Relaxed structures: GaAlNP

Films of GaAlNP with (11-20) faces were cut to different thicknesses. Each has the bulk's composition, and bare surfaces. Indices refer to the conventional cell of the ordered crystal (P3m1). The in-plane lattice was held at the bulk's, and all atoms relaxed.

GaAlNP (P3m1), relaxed in PBEsol (Quantum ESPRESSO):
{"group": "P3m1", "cell": {"a": 3.494, "c": 11.496}, "sites": [["Al", "1c", "2/3", "1/3", 0.5417], ["Al", "1c", "2/3", "1/3", 0.9588], ["Ga", "1a", 0, 0, 0.2518], ["Ga", "1a", 0, 0, 0.7512], ["N", "1a", 0, 0, 0.9205], ["N", "1c", "2/3", "1/3", 0.707], ["P", "1a", 0, 0, 0.4535], ["P", "1c", "2/3", "1/3", 0.1655]]}

The (11-20) surface of GaAlNP (P3m1), 3.5 Å film, relaxed in PBEsol (Quantum ESPRESSO):
16
Lattice="11.4956 0 0 0 6.052 0 0 0 14.7456" pbc="T T F"
P 6.485 2.934 5.999
P 9.497 5.15 6.048
Ga 8.529 3.293 6.976
N 3.693 4.812 7.045
N 0.904 3.31 7.125
Al 0.044 4.875 7.075
Ga 2.734 3.267 7.224
Al 5.475 4.637 7.164
Ga 2.734 0.241 7.522
N 0.904 0.284 7.621
Al 5.475 1.611 7.582
Al 0.044 1.849 7.671
N 3.693 1.786 7.7
Ga 8.529 0.267 7.769
P 9.497 2.124 8.698
P 6.485 5.96 8.746

The (11-20) surface of GaAlNP (P3m1), 5.2 Å film, relaxed in PBEsol (Quantum ESPRESSO):
24
Lattice="11.4956 0 0 0 6.052 0 0 0 16.4912" pbc="T T F"
P 6.253 2.816 6.051
P 9.57 5.285 6.062
Ga 8.455 3.335 6.556
Al 5.327 4.811 6.648
N 3.526 4.964 6.719
N 0.94 3.081 6.787
Ga 2.77 3.258 6.89
Al 0.203 4.763 6.875
Al 0.417 1.966 8.246
N 3.537 1.954 8.246
Al 5.47 2.114 8.246
P 9.504 2.109 8.246
Ga 8.842 5.948 8.246
N 0.855 6.03 8.246
Ga 2.9 6.039 8.246
P 6.47 6.05 8.246
Ga 2.77 3.258 9.601
Al 0.203 4.763 9.616
N 0.94 3.081 9.704
Al 5.327 4.811 9.844
N 3.526 4.964 9.772
Ga 8.455 3.335 9.935
P 6.253 2.816 10.44
P 9.57 5.285 10.429

The (11-20) surface of GaAlNP (P3m1), 7.0 Å film, relaxed in PBEsol (Quantum ESPRESSO):
32
Lattice="11.4956 0 0 0 6.052 0 0 0 18.2368" pbc="T T F"
P 6.285 2.825 5.92
P 9.574 5.245 5.947
Ga 8.467 3.337 6.572
Al 5.352 4.758 6.669
N 3.567 4.915 6.846
N 0.901 3.173 6.997
Al 0.107 4.814 7.041
Ga 2.722 3.281 7.078
Al 5.422 2.064 8.032
Ga 8.706 5.996 8.01
Ga 2.903 0.011 8.21
P 9.519 2.071 8.222
P 6.386 6.035 8.244
N 0.893 0.01 8.26
Al 0.406 1.96 8.297
N 3.511 1.957 8.257
Al 0.406 4.986 9.939
N 0.893 3.036 9.977
Ga 2.903 3.037 10.027
P 6.386 3.009 9.993
N 3.511 4.983 9.98
P 9.519 5.097 10.015
Ga 8.706 2.97 10.227
Al 5.422 5.09 10.204
N 0.901 0.147 11.24
Ga 2.722 0.255 11.159
Al 0.107 1.788 11.196
N 3.567 1.889 11.391
Al 5.352 1.732 11.567
Ga 8.467 0.311 11.665
P 9.574 2.219 12.29
P 6.285 5.851 12.317

The (11-20) surface of GaAlNP (P3m1), 8.7 Å film, relaxed in PBEsol (Quantum ESPRESSO):
40
Lattice="11.4956 0 0 0 6.052 0 0 0 19.9824" pbc="T T F"
P 6.246 2.83 5.87
P 9.604 5.262 5.944
Ga 8.451 3.349 6.472
Al 5.311 4.766 6.6
N 3.54 4.933 6.887
N 0.885 3.18 7.07
Ga 2.698 3.301 7.127
Al 0.08 4.817 7.135
Al 5.426 2.065 8.006
Ga 8.737 5.982 8.02
P 9.503 2.069 8.092
P 6.406 6.039 8.123
Ga 2.889 0.01 8.299
N 3.522 1.954 8.308
N 0.885 0.024 8.382
Al 0.385 1.976 8.395
N 0.963 2.95 9.991
Ga 2.955 2.958 9.991
P 6.257 2.987 9.991
Ga 8.58 3 9.991
Al 0.537 4.979 9.991
N 3.422 5.048 9.991
Al 5.34 5.091 9.991
P 9.614 5.051 9.991
N 0.885 0.024 11.6
Al 0.385 1.976 11.587
Ga 2.889 0.01 11.683
N 3.522 1.954 11.674
P 9.503 2.069 11.89
P 6.406 6.039 11.859
Al 5.426 2.065 11.976
Ga 8.737 5.982 11.963
Al 0.08 4.817 12.847
N 0.885 3.18 12.913
Ga 2.698 3.301 12.856
N 3.54 4.933 13.095
Al 5.311 4.766 13.383
Ga 8.451 3.349 13.51
P 9.604 5.262 14.038
P 6.246 2.83 14.112
